Relaxed structures: TiTaW2Mo4

Biaxial strain was applied to TiTaW2Mo4 in the (001) plane. Positive strain is tensile. The atoms and the rest of the lattice relaxed, so that the only stress is the imposed one.

TiTaW2Mo4 (P4/mmm), +0.75% biaxial strain in the (001) plane, relaxed in PBEsol (GPAW):
{"group": "P4/mmm", "cell": {"a": 4.489, "c": 6.257}, "sites": [["Mo", "4i", 0, 0.5, 0.2485], ["Ta", "1b", 0, 0, 0.5], ["Ti", "1c", 0.5, 0.5, 0], ["W", "1a", 0, 0, 0], ["W", "1d", 0.5, 0.5, 0.5]]}

TiTaW2Mo4 (P4/mmm), +1.5% biaxial strain in the (001) plane, relaxed in PBEsol (GPAW):
{"group": "P4/mmm", "cell": {"a": 4.523, "c": 6.226}, "sites": [["Mo", "4i", 0, 0.5, 0.2486], ["Ta", "1b", 0, 0, 0.5], ["Ti", "1c", 0.5, 0.5, 0], ["W", "1a", 0, 0, 0], ["W", "1d", 0.5, 0.5, 0.5]]}

TiTaW2Mo4 (P4/mmm), +2.25% biaxial strain in the (001) plane, relaxed in PBEsol (GPAW):
{"group": "P4/mmm", "cell": {"a": 4.556, "c": 6.196}, "sites": [["Mo", "4i", 0, 0.5, 0.2486], ["Ta", "1b", 0, 0, 0.5], ["Ti", "1c", 0.5, 0.5, 0], ["W", "1a", 0, 0, 0], ["W", "1d", 0.5, 0.5, 0.5]]}

TiTaW2Mo4 (P4/mmm), +2.25% biaxial strain in the (001) plane, other dimensions held, relaxed in PBEsol (GPAW):
{"group": "P4/mmm", "cell": {"a": 4.556, "c": 6.291}, "sites": [["Mo", "4i", 0, 0.5, 0.2489], ["Ta", "1b", 0, 0, 0.5], ["Ti", "1c", 0.5, 0.5, 0], ["W", "1a", 0, 0, 0], ["W", "1d", 0.5, 0.5, 0.5]]}
